Relaxed structures: InGaAsSb

In InGaAsSb, every Ga atom was replaced by B or Al. Each began in the structure of InGaAsSb, and the atoms and the lattice relaxed within its symmetry.

InGaAsSb (Pm), relaxed in r2SCAN (VASP):
{"group": "Pm", "cell": {"a": 7.499, "b": 4.327, "c": 7.524, "beta": 109.46}, "sites": [["As", "1b", 0.3699, 0.5, 0.6104], ["As", "1b", 0.8802, 0.5, 0.1413], ["Ga", "1a", 0.492, 0, 0.5072], ["Ga", "1b", 0.008, 0.5, 0.4924], ["In", "1a", 0.9909, 0, 0.0085], ["In", "1b", 0.5078, 0.5, 0.988], ["Sb", "1a", 0.3797, 0, 0.1384], ["Sb", "1a", 0.8715, 0, 0.6137]]}

InBAsSb (Pm), relaxed in r2SCAN (VASP):
{"group": "Pm", "cell": {"a": 5.973, "b": 3.597, "c": 8.567, "beta": 94.48}, "sites": [["As", "1b", 0.3171, 0.5, 0.5519], ["As", "1b", 0.8792, 0.5, 0.2601], ["B", "1a", 0.4719, 0, 0.4917], ["B", "1b", 0.978, 0.5, 0.503], ["In", "1a", 0.0245, 0, 0.9696], ["In", "1b", 0.4532, 0.5, 0.876], ["Sb", "1a", 0.5509, 0, 0.233], ["Sb", "1a", 0.8251, 0, 0.6147]]}

InBAsSb (Pm), relaxed in PBE (VASP):
{"group": "Pm", "cell": {"a": 6.002, "b": 3.624, "c": 8.637, "beta": 94.92}, "sites": [["As", "1b", 0.3131, 0.5, 0.5511], ["As", "1b", 0.8744, 0.5, 0.261], ["B", "1a", 0.466, 0, 0.4896], ["B", "1b", 0.9728, 0.5, 0.5033], ["In", "1a", 0.0298, 0, 0.9758], ["In", "1b", 0.481, 0.5, 0.8742], ["Sb", "1a", 0.543, 0, 0.2318], ["Sb", "1a", 0.8201, 0, 0.6133]]}

InAlAsSb (Pm), relaxed in r2SCAN (VASP):
{"group": "Pm", "cell": {"a": 7.506, "b": 4.331, "c": 7.517, "beta": 109.5}, "sites": [["Al", "1a", 0.4908, 0, 0.5098], ["Al", "1b", 0.0096, 0.5, 0.4918], ["As", "1b", 0.3699, 0.5, 0.61], ["As", "1b", 0.8806, 0.5, 0.1413], ["In", "1a", 0.9908, 0, 0.007], ["In", "1b", 0.5079, 0.5, 0.9891], ["Sb", "1a", 0.3798, 0, 0.1388], ["Sb", "1a", 0.8705, 0, 0.6121]]}

InAlAsSb (Pm), held on the lattice of InGaAsSb, relaxed in r2SCAN (VASP):
{"group": "Pm", "cell": {"a": 7.499, "b": 4.331, "c": 7.524, "beta": 109.41}, "sites": [["Al", "1a", 0.4909, 0, 0.5096], ["Al", "1b", 0.0094, 0.5, 0.4917], ["As", "1b", 0.3699, 0.5, 0.6099], ["As", "1b", 0.8805, 0.5, 0.1414], ["In", "1a", 0.9909, 0, 0.0072], ["In", "1b", 0.5077, 0.5, 0.9886], ["Sb", "1a", 0.38, 0, 0.139], ["Sb", "1a", 0.8707, 0, 0.6125]]}

InAlAsSb (Pm), held on the lattice of InGaAsSb, relaxed in PBE (VASP):
{"group": "Pm", "cell": {"a": 7.595, "b": 4.388, "c": 7.616, "beta": 109.39}, "sites": [["Al", "1a", 0.4912, 0, 0.5096], ["Al", "1b", 0.0093, 0.5, 0.4916], ["As", "1b", 0.3699, 0.5, 0.6101], ["As", "1b", 0.8806, 0.5, 0.1413], ["In", "1a", 0.991, 0, 0.0067], ["In", "1b", 0.5076, 0.5, 0.9894], ["Sb", "1a", 0.3798, 0, 0.1396], ["Sb", "1a", 0.8707, 0, 0.6118]]}
